Relaxed structures: RbRu2Ge2

Films of RbRu2Ge2 with (010) faces were cut to different thicknesses. Each has the bulk's composition, and bare surfaces. Indices refer to the conventional cell of the ordered crystal (Fddd). The in-plane lattice was held at the bulk's, and all atoms relaxed.

The (010) surface of RbRu2Ge2 (Fddd), 5.3 Å film, relaxed in PBE (Quantum ESPRESSO):
10
Lattice="7.0539 0.0005 0 -3.2573 5.9445 0 0 0 17.1683" pbc="T T F"
Rb 3.527 0 6.227
Ge 0 0 7.323
Ru 0.729 2.265 7.54
Ru 3.068 3.681 7.54
Ge -1.629 2.972 7.573
Ru 4.256 2.265 9.628
Ge 1.898 2.973 9.595
Ru -0.459 3.68 9.628
Ge 3.527 0 9.846
Rb 0 0 10.941

The (010) surface of RbRu2Ge2 (Fddd), 8.0 Å film, relaxed in PBE (Quantum ESPRESSO):
15
Lattice="7.0539 0.0005 0 -3.2573 5.9445 0 0 0 19.8257" pbc="T T F"
Rb 3.527 0 6.595
Ge 0 0 6.855
Ru 0.635 2.272 7.414
Ru 3.162 3.673 7.414
Ge -1.629 2.972 7.934
Ge 1.898 2.973 9.395
Rb 0 0 9.913
Ru 4.11 2.252 9.913
Ru -0.314 3.693 9.913
Ge 3.527 0 10.43
Ge -1.629 2.972 11.892
Ru 4.797 0.689 12.411
Ru -1.001 5.257 12.411
Ge 0 0 12.971
Rb 1.898 2.973 13.23

The (010) surface of RbRu2Ge2 (Fddd), 10.6 Å film, relaxed in PBE (Quantum ESPRESSO):
20
Lattice="7.0539 0.0005 0 -3.2573 5.9445 0 0 0 22.4831" pbc="T T F"
Rb 3.527 0 6.697
Ge 0 0 6.865
Ru 0.588 2.264 7.347
Ru 3.208 3.681 7.347
Ge -1.629 2.972 7.936
Ge 1.898 2.973 9.251
Ru 4.096 2.224 9.896
Ru -0.299 3.721 9.896
Rb 0 0 10.012
Ge 3.527 0 10.644
Ge -1.629 2.972 11.839
Rb 1.898 2.973 12.471
Ru 4.856 0.749 12.587
Ru -1.06 5.196 12.587
Ge 0 0 13.232
Ge 3.527 0 14.547
Ru 1.31 0.709 15.136
Ru 2.486 5.236 15.136
Ge 1.898 2.973 15.618
Rb -1.629 2.972 15.786
